V2AlN (R-3m)

The starting structure is a calculated one from the Alexandria database (agm001972402).

Method
The geometry is from r2SCAN (our DFT code, 500 eV cutoff) under symmetry constraints. Single-point runs followed with the hybrid HSE06 (our DFT code). Values from PBEsol (our DFT code) and the machine-learned potential PET-OMat-S follow a separate relaxation.

Computing times, on virtual CPUs of a shared AMD EPYC server
Method | k-points | One run
r2SCAN (our DFT code) | 16×16×16 | 60 s on 1 CPU
r2SCAN (VASP) | 16×16×16 | not given
PBEsol (our DFT code) | 16×16×16 | 34 s on 1 CPU
r2SCAN-L (VASP) | 16×16×16 | not given
OFR2 (VASP) | 16×16×16 | not given
r2SCAN (our DFT code, second run) | 16×16×16 | 68 s on 2 CPUs
HSE06 (our DFT code) | 15×15×15 | 70 s on 12 CPUs
PET-OMat-S | n/a | under 1 s on 1 CPU
PBEsol+DMFT (w2dynamics) | 14×14×14 | not given
One run is the wall time to compute the 4-atom cell from scratch, at fixed geometry with those k-points, plus any analysis of its bands, orbitals and charges, which differs between methods. DMFT's k-points and times are for primitive cells, which can have fewer atoms, and one run covers its bands and all the iterations of its loop.

The Fermi velocity is from interpolated bands, which at times puts it 10 to 20% too low. HSE06 tends to make a metal's bands too wide and its moments too large, so a GGA is often nearer to measurement. The density of states is a broadened average over interpolated bands, and can be 20% or more from the value at the Fermi level itself.

Structure
The crystal is trigonal (R-3m). Its primitive cell in POSCAR format:
V2AlN
1.0
-1.428 2.4734 0
1.428 2.4734 0
1.428 -0.8245 -6.6497
N Al V
1 1 2
Direct
0 0.5 0.5
0 0 0
0.5563 0.2219 0.3344
0.4437 0.7781 0.6656

Properties
Property | r2SCAN | HSE06 | PBEsol | PET-OMat-S
Formation energy (eV/atom) | −0.811 | n/a | −0.828 | −0.757
Volume per atom (Å³) | 11.74 | n/a | 11.64 | 11.98
Bulk modulus (GPa) | n/a | n/a | 183 | 154
Density of states at E_F (states/eV per atom) | 0.98 | 0.63 | 1.01 | n/a
Shear modulus (GPa) | n/a | n/a | 53 | 60
Highest phonon at Γ (cm⁻¹) | n/a | n/a | 668 | 596
Mean Fermi velocity (10⁵ m/s) | 2.4 | 2.7 | 2.6 | n/a

It has no band gap in r2SCAN, and the states at the Fermi level are mainly V d. It has none in HSE06 either. Dynamical mean-field theory (PBEsol+DMFT in w2dynamics; U = 5.8 eV and J = 0.64 eV on V d; a static U of 6 eV on N p) describes the paramagnet at 600 K. Such results depend on U and J, and some true Mott insulators stay metals. The paramagnet is a Fermi liquid. It has a mass enhancement of 1.4 and no large unscreened d moment.

Stability
At 0 K, PBEsol finds no imaginary vibration at the zone centre.